Relaxed structures: Ag8Cu8PO11

A second P atom was put on O sites at different distances from the first, in P-doped Ag2Cu2O3. All runs used one cell of 28 atoms, in which the atoms and the lattice relaxed.

Ag8Cu8PO11 (C222), relaxed in r2SCAN:
{"group": "C222", "cell": {"a": 8.471, "b": 10.819, "c": 8.356}, "sites": [["Ag", "8l", 0.1255, 0.1232, 0.6254], ["Ag", "8l", 0.1266, 0.3791, 0.8753], ["Cu", "8l", 0.123, 0.3751, 0.3819], ["Cu", "8l", 0.1308, 0.1381, 0.138], ["O", "2c", 0, 0.5, 0.5], ["O", "4g", 0, 0.2407, 0], ["O", "4h", 0, 0.2605, 0.5], ["O", "4k", 0.25, 0.25, 0.2748], ["O", "8l", 0.2471, 0.483, 0.2548], ["P", "2a", 0, 0, 0]]}

Ag8Cu8PO11 (C222), relaxed in PBEsol:
{"group": "C222", "cell": {"a": 8.423, "b": 10.678, "c": 8.379}, "sites": [["Ag", "8l", 0.1243, 0.1233, 0.6263], ["Ag", "8l", 0.1279, 0.3785, 0.8767], ["Cu", "8l", 0.1235, 0.3756, 0.3821], ["Cu", "8l", 0.1307, 0.1385, 0.1385], ["O", "2c", 0, 0.5, 0.5], ["O", "4g", 0, 0.2412, 0], ["O", "4h", 0, 0.2594, 0.5], ["O", "4k", 0.25, 0.25, 0.2755], ["O", "8l", 0.2475, 0.4848, 0.254], ["P", "2a", 0, 0, 0]]}

Ag8Cu8PO11 (C222), relaxed in r2SCAN+D3(BJ)-ATM:
{"group": "C222", "cell": {"a": 8.444, "b": 10.824, "c": 8.296}, "sites": [["Ag", "8l", 0.1255, 0.1232, 0.6255], ["Ag", "8l", 0.1265, 0.3795, 0.8753], ["Cu", "8l", 0.1229, 0.3751, 0.3819], ["Cu", "8l", 0.1306, 0.1383, 0.1379], ["O", "2c", 0, 0.5, 0.5], ["O", "4g", 0, 0.2411, 0], ["O", "4h", 0, 0.2605, 0.5], ["O", "4k", 0.25, 0.25, 0.2751], ["O", "8l", 0.2473, 0.4827, 0.2548], ["P", "2a", 0, 0, 0]]}

Ag4Cu4PO5 (C2), close pair, spin-polarized, relaxed in r2SCAN:
{"group": "C2", "cell": {"a": 8.615, "b": 10.645, "c": 8.735, "beta": 90.76}, "sites": [["Ag", "4c", 0.115, 0.3662, 0.8721], ["Ag", "4c", 0.1234, 0.1258, 0.6126], ["Ag", "4c", 0.132, 0.877, 0.3767], ["Ag", "4c", 0.1407, 0.635, 0.1495], ["Cu", "4c", 0.122, 0.3779, 0.3881], ["Cu", "4c", 0.1228, 0.6266, 0.6176], ["Cu", "4c", 0.1374, 0.1249, 0.1417], ["Cu", "4c", 0.1468, 0.8719, 0.8432], ["O", "2a", 0, 0.2236, 0], ["O", "2b", 0, 0.264, 0.5], ["O", "2b", 0, 0.5044, 0.5], ["O", "2b", 0, 0.7455, 0.5], ["O", "4c", 0.2329, 0.5078, 0.7468], ["O", "4c", 0.2408, 0.2489, 0.2733], ["O", "4c", 0.2457, 0.4912, 0.276], ["P", "2a", 0, 0.7701, 0], ["P", "2a", 0, 0.986, 0]]}

Ag4Cu4PO5 (C2), close pair, spin-polarized, relaxed in PBEsol:
{"group": "C2", "cell": {"a": 8.631, "b": 10.539, "c": 8.647, "beta": 90.54}, "sites": [["Ag", "4c", 0.118, 0.3661, 0.8729], ["Ag", "4c", 0.1225, 0.1252, 0.6125], ["Ag", "4c", 0.1304, 0.8768, 0.3751], ["Ag", "4c", 0.1422, 0.6362, 0.1519], ["Cu", "4c", 0.121, 0.3776, 0.3869], ["Cu", "4c", 0.1216, 0.6261, 0.619], ["Cu", "4c", 0.1372, 0.1263, 0.1413], ["Cu", "4c", 0.146, 0.8713, 0.843], ["O", "2a", 0, 0.2263, 0], ["O", "2b", 0, 0.2639, 0.5], ["O", "2b", 0, 0.5039, 0.5], ["O", "2b", 0, 0.7449, 0.5], ["O", "4c", 0.2332, 0.5077, 0.7468], ["O", "4c", 0.2411, 0.2486, 0.2788], ["O", "4c", 0.2459, 0.4912, 0.2773], ["P", "2a", 0, 0.7671, 0], ["P", "2a", 0, 0.9875, 0]]}

Ag4Cu4PO5 (C2), close pair, spin-polarized, relaxed in r2SCAN+D3(BJ)-ATM:
{"group": "C2", "cell": {"a": 8.559, "b": 10.645, "c": 8.704, "beta": 90.75}, "sites": [["Ag", "4c", 0.1147, 0.3666, 0.8725], ["Ag", "4c", 0.1232, 0.126, 0.6129], ["Ag", "4c", 0.1319, 0.8774, 0.3766], ["Ag", "4c", 0.1405, 0.6339, 0.1486], ["Cu", "4c", 0.122, 0.378, 0.3881], ["Cu", "4c", 0.123, 0.6269, 0.6176], ["Cu", "4c", 0.1373, 0.1248, 0.1414], ["Cu", "4c", 0.1469, 0.8717, 0.8433], ["O", "2a", 0, 0.2234, 0], ["O", "2b", 0, 0.2643, 0.5], ["O", "2b", 0, 0.5045, 0.5], ["O", "2b", 0, 0.7457, 0.5], ["O", "4c", 0.2327, 0.508, 0.7471], ["O", "4c", 0.2403, 0.249, 0.2733], ["O", "4c", 0.246, 0.4911, 0.2761], ["P", "2a", 0, 0.7697, 0], ["P", "2a", 0, 0.9858, 0]]}

Ag4Cu4PO5 (P2/c), middle pair, relaxed in r2SCAN:
{"group": "P2/c", "cell": {"a": 8.001, "b": 7.492, "c": 6.418, "beta": 99.43}, "sites": [["Ag", "2a", 0, 0, 0], ["Ag", "2b", 0.5, 0.5, 0], ["Ag", "4g", 0.252, 0.2548, 0.747], ["Cu", "2c", 0, 0.5, 0], ["Cu", "2d", 0.5, 0, 0], ["Cu", "4g", 0.2708, 0.235, 0.2459], ["O", "2f", 0.5, 0.1372, 0.25], ["O", "4g", 0.2397, 0.4072, 0.0257], ["O", "4g", 0.2781, 0.0862, 0.4874], ["P", "2e", 0, 0.2858, 0.25]]}

Ag4Cu4PO5 (P2/c), middle pair, relaxed in PBEsol:
{"group": "P2/c", "cell": {"a": 7.971, "b": 7.563, "c": 6.24, "beta": 99.47}, "sites": [["Ag", "2a", 0, 0, 0], ["Ag", "2b", 0.5, 0.5, 0], ["Ag", "4g", 0.2503, 0.2563, 0.7441], ["Cu", "2c", 0, 0.5, 0], ["Cu", "2d", 0.5, 0, 0], ["Cu", "4g", 0.2717, 0.2377, 0.2451], ["O", "2f", 0.5, 0.1416, 0.25], ["O", "4g", 0.2393, 0.4099, 0.0228], ["O", "4g", 0.2755, 0.0848, 0.4871], ["P", "2e", 0, 0.2807, 0.25]]}

Ag4Cu4PO5 (P2/c), middle pair, relaxed in r2SCAN+D3(BJ)-ATM:
{"group": "P2/c", "cell": {"a": 8.041, "b": 7.403, "c": 6.368, "beta": 99.42}, "sites": [["Ag", "2a", 0, 0, 0], ["Ag", "2b", 0.5, 0.5, 0], ["Ag", "4g", 0.2521, 0.2552, 0.7472], ["Cu", "2c", 0, 0.5, 0], ["Cu", "2d", 0.5, 0, 0], ["Cu", "4g", 0.2707, 0.2363, 0.2467], ["O", "2f", 0.5, 0.1411, 0.25], ["O", "4g", 0.239, 0.4107, 0.0264], ["O", "4g", 0.2788, 0.0833, 0.4871], ["P", "2e", 0, 0.2821, 0.25]]}

Ag4Cu4PO5 (C2), far pair, relaxed in r2SCAN:
{"group": "C2", "cell": {"a": 8.609, "b": 10.893, "c": 8.455, "beta": 90.68}, "sites": [["Ag", "4c", 0.115, 0.3622, 0.8794], ["Ag", "4c", 0.1251, 0.1256, 0.6222], ["Ag", "4c", 0.1277, 0.6222, 0.1291], ["Ag", "4c", 0.1438, 0.897, 0.3531], ["Cu", "4c", 0.1232, 0.6257, 0.6311], ["Cu", "4c", 0.1234, 0.3777, 0.3818], ["Cu", "4c", 0.1318, 0.8597, 0.8595], ["Cu", "4c", 0.1417, 0.1279, 0.1278], ["O", "2a", 0, 0.221, 0], ["O", "2a", 0, 0.7595, 0], ["O", "2b", 0, 0.267, 0.5], ["O", "2b", 0, 0.5119, 0.5], ["O", "4c", 0.2164, 0.516, 0.779], ["O", "4c", 0.246, 0.2458, 0.2667], ["O", "4c", 0.2493, 0.9826, 0.7436], ["P", "2a", 0, 0.9904, 0], ["P", "2b", 0, 0.7654, 0.5]]}

Ag4Cu4PO5 (C2), far pair, relaxed in PBEsol:
{"group": "C2", "cell": {"a": 8.634, "b": 10.737, "c": 8.401, "beta": 90.73}, "sites": [["Ag", "4c", 0.1175, 0.3592, 0.8806], ["Ag", "4c", 0.1235, 0.1251, 0.6222], ["Ag", "4c", 0.1303, 0.6263, 0.1309], ["Ag", "4c", 0.1408, 0.8979, 0.3491], ["Cu", "4c", 0.1235, 0.6245, 0.6294], ["Cu", "4c", 0.124, 0.378, 0.3825], ["Cu", "4c", 0.1319, 0.8595, 0.8578], ["Cu", "4c", 0.1426, 0.1278, 0.1283], ["O", "2a", 0, 0.2197, 0], ["O", "2a", 0, 0.7594, 0], ["O", "2b", 0, 0.2656, 0.5], ["O", "2b", 0, 0.5099, 0.5], ["O", "4c", 0.2146, 0.5145, 0.7807], ["O", "4c", 0.2458, 0.2464, 0.27], ["O", "4c", 0.2498, 0.9851, 0.7435], ["P", "2a", 0, 0.9896, 0], ["P", "2b", 0, 0.7671, 0.5]]}

Ag4Cu4PO5 (C2), far pair, relaxed in r2SCAN+D3(BJ)-ATM:
{"group": "C2", "cell": {"a": 8.579, "b": 10.9, "c": 8.384, "beta": 90.63}, "sites": [["Ag", "4c", 0.1151, 0.3614, 0.8788], ["Ag", "4c", 0.1248, 0.1252, 0.6223], ["Ag", "4c", 0.1277, 0.6219, 0.1294], ["Ag", "4c", 0.1431, 0.899, 0.3529], ["Cu", "4c", 0.1229, 0.6261, 0.6306], ["Cu", "4c", 0.1232, 0.3777, 0.3819], ["Cu", "4c", 0.1319, 0.8592, 0.8596], ["Cu", "4c", 0.1419, 0.1278, 0.1276], ["O", "2a", 0, 0.2206, 0], ["O", "2a", 0, 0.7589, 0], ["O", "2b", 0, 0.2667, 0.5], ["O", "2b", 0, 0.5116, 0.5], ["O", "4c", 0.2146, 0.5165, 0.7801], ["O", "4c", 0.2454, 0.2458, 0.2673], ["O", "4c", 0.2491, 0.9823, 0.7437], ["P", "2a", 0, 0.9902, 0], ["P", "2b", 0, 0.7664, 0.5]]}

Ag2Cu2O3 (C222), spin-polarized, relaxed in r2SCAN:
{"group": "C222", "cell": {"a": 8.312, "b": 10.717, "c": 8.31}, "sites": [["Ag", "8l", 0.125, 0.125, 0.625], ["Ag", "8l", 0.125, 0.375, 0.8751], ["Cu", "8l", 0.125, 0.125, 0.125], ["Cu", "8l", 0.125, 0.375, 0.375], ["O", "2a", 0, 0, 0], ["O", "2c", 0, 0.5, 0.5], ["O", "4g", 0, 0.2384, 0], ["O", "4h", 0, 0.2617, 0.5], ["O", "4k", 0.25, 0.25, 0.2502], ["O", "8l", 0.25, 0.0117, 0.25]]}

Ag2Cu2O3 (C222), spin-polarized, relaxed in PBEsol (doubtful):
{"group": "C222", "cell": {"a": 8.31, "b": 10.554, "c": 8.308}, "sites": [["Ag", "8l", 0.125, 0.1251, 0.625], ["Ag", "8l", 0.125, 0.3751, 0.8751], ["Cu", "8l", 0.125, 0.125, 0.125], ["Cu", "8l", 0.125, 0.375, 0.375], ["O", "2a", 0, 0, 0], ["O", "2c", 0, 0.5, 0.5], ["O", "4g", 0, 0.2382, 0], ["O", "4h", 0, 0.262, 0.5], ["O", "4k", 0.25, 0.25, 0.2504], ["O", "8l", 0.25, 0.0119, 0.2501]]}

Ag2Cu2O3 (C222), spin-polarized, relaxed in r2SCAN+D3(BJ)-ATM:
{"group": "C222", "cell": {"a": 8.275, "b": 10.711, "c": 8.274}, "sites": [["Ag", "8l", 0.125, 0.3752, 0.8751], ["Ag", "8l", 0.125, 0.1251, 0.6251], ["Cu", "8l", 0.1249, 0.125, 0.125], ["Cu", "8l", 0.125, 0.375, 0.375], ["O", "2a", 0, 0, 0], ["O", "2c", 0, 0.5, 0.5], ["O", "4g", 0, 0.2384, 0], ["O", "4h", 0, 0.2618, 0.5], ["O", "4k", 0.25, 0.25, 0.2502], ["O", "8l", 0.25, 0.0118, 0.2501]]}
